Relaxed structures: Ta2RuNiSn2

In Ta2RuNiSn2, one Ru atom in 4 was replaced by Co or Os. All runs used one cell of 24 atoms, in which the atoms and the lattice relaxed.

Co substituting for Ru in Ta2RuNiSn2 (I-42d), 1 in 4, relaxed in r2SCAN (VASP):
24
Lattice="-3.0238 3.0234 6.0331 3.0238 -3.0234 6.0331 6.0475 6.0467 0" pbc="T T T"
Ni 0.014 0.015 0.001
Sn 1.461 1.476 1.541
Sn 4.624 4.532 1.496
Co 3.024 0 3.019
Ni 0 3.023 3.016
Ni 6.048 3.023 3.018
Ta 1.533 1.471 4.501
Sn -1.512 1.602 4.531
Sn 4.502 1.562 4.499
Sn 1.512 4.445 4.531
Ta 4.541 4.549 4.515
Sn 7.593 4.484 4.499
Ru 0.016 0.013 6.032
Ru 6.031 -0.013 6.032
Ni 3.01 3.008 6.034
Ta 4.544 1.506 7.547
Sn 4.447 4.538 7.529
Ta 7.551 4.541 7.547
Ta -1.468 1.532 7.569
Sn 1.563 1.547 7.574
Ta 1.468 4.515 7.569
Ru 6.048 3.023 9.047
Ta 1.491 1.552 10.534
Ta 4.53 4.521 10.548

Co substituting for Ru in Ta2RuNiSn2 (I-42d), 1 in 4, relaxed in PBEsol (VASP) (doubtful: it relaxed to a cell whose proportions differ from the given one's by over 8%):
24
Lattice="-3.0063 3.0059 5.9977 3.0063 -3.0059 5.9977 6.0123 6.0115 0" pbc="T T T"
Ni 0.013 0.015 0.001
Sn 1.456 1.468 1.531
Sn 4.595 4.506 1.488
Co 3.006 0 3.001
Ni 0 3.006 2.998
Ni 6.012 3.006 3.001
Ta 1.524 1.466 4.474
Sn -1.503 1.589 4.504
Sn 4.476 1.55 4.473
Sn 1.503 4.422 4.504
Ta 4.514 4.518 4.489
Sn 7.549 4.461 4.473
Ru 0.016 0.012 5.997
Ru 5.996 -0.012 5.997
Ni 2.993 2.991 5.998
Ta 1.499 -1.498 7.502
Ta -1.463 1.524 7.525
Sn 1.551 1.538 7.529
Ta 4.513 1.497 7.502
Ta 1.463 4.488 7.525
Sn 4.424 4.512 7.486
Ru 6.012 3.006 8.994
Ta 1.482 1.54 10.471
Ta 4.504 4.5 10.487

Os substituting for Ru in Ta2RuNiSn2 (I-42d), 1 in 4, relaxed in r2SCAN (VASP):
24
Lattice="-3.0443 3.0443 6.066 3.0443 -3.0443 6.066 6.089 6.089 0" pbc="T T T"
Ni 6.087 6.088 0
Sn 1.437 1.533 1.506
Sn 4.643 4.567 1.518
Os 3.044 0 3.032
Ni 6.089 3.045 3.034
Ru 3.045 6.089 3.034
Ta 1.52 1.507 4.55
Sn -1.522 1.598 4.55
Sn 1.522 4.491 4.55
Ta 4.565 4.586 4.55
Sn 4.577 1.609 4.558
Sn 7.601 4.48 4.558
Ru 6.09 0.005 6.066
Ni 3.046 3.045 6.066
Ru 6.087 6.085 6.066
Ta -1.507 1.521 7.58
Sn 1.608 1.511 7.572
Ta 4.585 1.524 7.585
Ta 1.507 4.568 7.58
Sn 4.49 4.566 7.584
Ta 7.593 4.565 7.585
Ni 3.044 0 9.098
Ta 1.524 1.537 10.616
Ta 4.569 4.548 10.616

Os substituting for Ru in Ta2RuNiSn2 (I-42d), 1 in 4, relaxed in PBEsol (VASP) (doubtful: it relaxed to a cell whose proportions differ from the given one's by over 8%):
24
Lattice="-3.0265 3.0265 6.0301 3.0265 -3.0265 6.0301 6.0538 6.0538 0" pbc="T T T"
Ni 6.052 6.052 0
Sn 1.43 1.525 1.496
Sn 4.614 4.541 1.509
Os 3.027 0 3.015
Ni 0 3.027 3.014
Ni 6.054 3.027 3.016
Ru 3.027 6.054 3.016
Ta 1.511 1.505 4.524
Sn -1.513 1.585 4.522
Sn 4.551 1.599 4.532
Sn 1.513 4.468 4.522
Sn 7.556 4.456 4.532
Ta 4.538 4.554 4.523
Ru 6.055 0.004 6.03
Ni 3.029 3.028 6.03
Ru 6.052 6.05 6.03
Ta -1.504 1.511 7.534
Sn 1.597 1.502 7.526
Ta 4.554 1.515 7.54
Ta 1.505 4.542 7.534
Sn 4.467 4.54 7.539
Ta 7.554 4.539 7.54
Ta 1.516 1.522 10.554
Ta 4.543 4.527 10.553
